Relaxed structures: WSe2

A uniaxial stress strained WSe2 along [11-20]. Positive strain is tensile. The atoms and the rest of the lattice relaxed, so that the only stress is the imposed one.

WSe2 (P63/mmc), -3% uniaxial strain along [11-20], relaxed in r2SCAN+D3(BJ) (VASP):
{"group": "Cmcm", "cell": {"a": 3.2, "b": 5.747, "c": 13.14}, "sites": [["Se", "8f", 0, 0.336, 0.6221], ["W", "4c", 0, 0.3329, 0.25]]}

WSe2 (P63/mmc), -3% uniaxial strain along [11-20], relaxed in rev-vdW-DF2 (VASP):
{"group": "Cmcm", "cell": {"a": 3.203, "b": 5.75, "c": 13.17}, "sites": [["Se", "8f", 0, 0.3358, 0.6207], ["W", "4c", 0, 0.3332, 0.25]]}

WSe2 (P63/mmc), -1.5% uniaxial strain along [11-20], relaxed in r2SCAN+D3(BJ) (VASP):
{"group": "Cmcm", "cell": {"a": 3.25, "b": 5.731, "c": 13.107}, "sites": [["Se", "8f", 0, 0.3346, 0.6224], ["W", "4c", 0, 0.3332, 0.25]]}

WSe2 (P63/mmc), -1.5% uniaxial strain along [11-20], relaxed in rev-vdW-DF2 (VASP):
{"group": "Cmcm", "cell": {"a": 3.253, "b": 5.735, "c": 13.132}, "sites": [["Se", "8f", 0, 0.3346, 0.6209], ["W", "4c", 0, 0.3333, 0.25]]}

WSe2 (P63/mmc), +1.5% uniaxial strain along [11-20], relaxed in r2SCAN+D3(BJ) (VASP):
{"group": "Cmcm", "cell": {"a": 3.349, "b": 5.697, "c": 13.041}, "sites": [["Se", "8f", 0, 0.3316, 0.1228], ["W", "4c", 0, 0.334, 0.75]]}

WSe2 (P63/mmc), +1.5% uniaxial strain along [11-20], relaxed in rev-vdW-DF2 (VASP):
{"group": "Cmcm", "cell": {"a": 3.352, "b": 5.703, "c": 13.059}, "sites": [["Se", "8f", 0, 0.3317, 0.1214], ["W", "4c", 0, 0.3337, 0.75]]}

WSe2 (P63/mmc), +3% uniaxial strain along [11-20], relaxed in r2SCAN+D3(BJ) (VASP):
{"group": "Cmcm", "cell": {"a": 3.398, "b": 5.678, "c": 13.007}, "sites": [["Se", "8f", 0, 0.3294, 0.123], ["W", "4c", 0, 0.3349, 0.75]]}

WSe2 (P63/mmc), +3% uniaxial strain along [11-20], relaxed in rev-vdW-DF2 (VASP):
{"group": "Cmcm", "cell": {"a": 3.401, "b": 5.685, "c": 13.023}, "sites": [["Se", "8f", 0, 0.3291, 0.1216], ["W", "4c", 0, 0.335, 0.75]]}

WSe2 (P63/mmc), +3% uniaxial strain along [11-20], relaxed in r2SCAN+rVV10 (VASP):
{"group": "Cmcm", "cell": {"a": 3.404, "b": 5.688, "c": 13.098}, "sites": [["Se", "8f", 0, 0.3292, 0.1237], ["W", "4c", 0, 0.3352, 0.75]]}

WSe2 (P63/mmc), +3% uniaxial strain along [11-20], other dimensions held, relaxed in r2SCAN+D3(BJ) (VASP):
{"group": "Cmcm", "cell": {"a": 3.398, "b": 5.715, "c": 13.074}, "sites": [["Se", "8f", 0, 0.3303, 0.1239], ["W", "4c", 0, 0.3345, 0.75]]}

WSe2 (P63/mmc), +3% uniaxial strain along [11-20], other dimensions held, relaxed in rev-vdW-DF2 (VASP):
{"group": "Cmcm", "cell": {"a": 3.401, "b": 5.72, "c": 13.095}, "sites": [["Se", "8f", 0, 0.3302, 0.1225], ["W", "4c", 0, 0.3344, 0.75]]}
